Relaxed structures: CoFe

Hydrostatic pressure was applied to CoFe. The atoms and the lattice relaxed at each pressure.

CoFe (Pm-3m), spin-polarized, relaxed in PBE (VASP):
{"group": "Pm-3m", "cell": {"a": 2.841}, "sites": [["Co", "1b", 0.5, 0.5, 0.5], ["Fe", "1a", 0, 0, 0]]}

CoFe (Pm-3m), at 5 GPa, spin-polarized, relaxed in PBE (VASP):
{"group": "Pm-3m", "cell": {"a": 2.819}, "sites": [["Co", "1b", 0.5, 0.5, 0.5], ["Fe", "1a", 0, 0, 0]]}

CoFe (Pm-3m), at 5 GPa, spin-polarized, relaxed in PBEsol (GPAW):
{"group": "Pm-3m", "cell": {"a": 2.791}, "sites": [["Co", "1b", 0.5, 0.5, 0.5], ["Fe", "1a", 0, 0, 0]]}

CoFe (Pm-3m), at 5 GPa, spin-polarized, relaxed in r2SCAN (VASP):
{"group": "Pm-3m", "cell": {"a": 2.813}, "sites": [["Co", "1b", 0.5, 0.5, 0.5], ["Fe", "1a", 0, 0, 0]]}

CoFe (Pm-3m), at 10 GPa, spin-polarized, relaxed in PBE (VASP):
{"group": "Pm-3m", "cell": {"a": 2.799}, "sites": [["Co", "1b", 0.5, 0.5, 0.5], ["Fe", "1a", 0, 0, 0]]}

CoFe (Pm-3m), at 10 GPa, spin-polarized, relaxed in PBEsol (GPAW):
{"group": "Pm-3m", "cell": {"a": 2.773}, "sites": [["Co", "1b", 0.5, 0.5, 0.5], ["Fe", "1a", 0, 0, 0]]}

CoFe (Pm-3m), at 10 GPa, spin-polarized, relaxed in r2SCAN (VASP):
{"group": "Pm-3m", "cell": {"a": 2.793}, "sites": [["Co", "1b", 0.5, 0.5, 0.5], ["Fe", "1a", 0, 0, 0]]}

CoFe (Pm-3m), at 15 GPa, spin-polarized, relaxed in PBE (VASP):
{"group": "Pm-3m", "cell": {"a": 2.78}, "sites": [["Co", "1b", 0.5, 0.5, 0.5], ["Fe", "1a", 0, 0, 0]]}

CoFe (Pm-3m), at 15 GPa, spin-polarized, relaxed in PBEsol (GPAW):
{"group": "Pm-3m", "cell": {"a": 2.756}, "sites": [["Co", "1b", 0.5, 0.5, 0.5], ["Fe", "1a", 0, 0, 0]]}

CoFe (Pm-3m), at 15 GPa, spin-polarized, relaxed in r2SCAN (VASP):
{"group": "Pm-3m", "cell": {"a": 2.775}, "sites": [["Co", "1b", 0.5, 0.5, 0.5], ["Fe", "1a", 0, 0, 0]]}
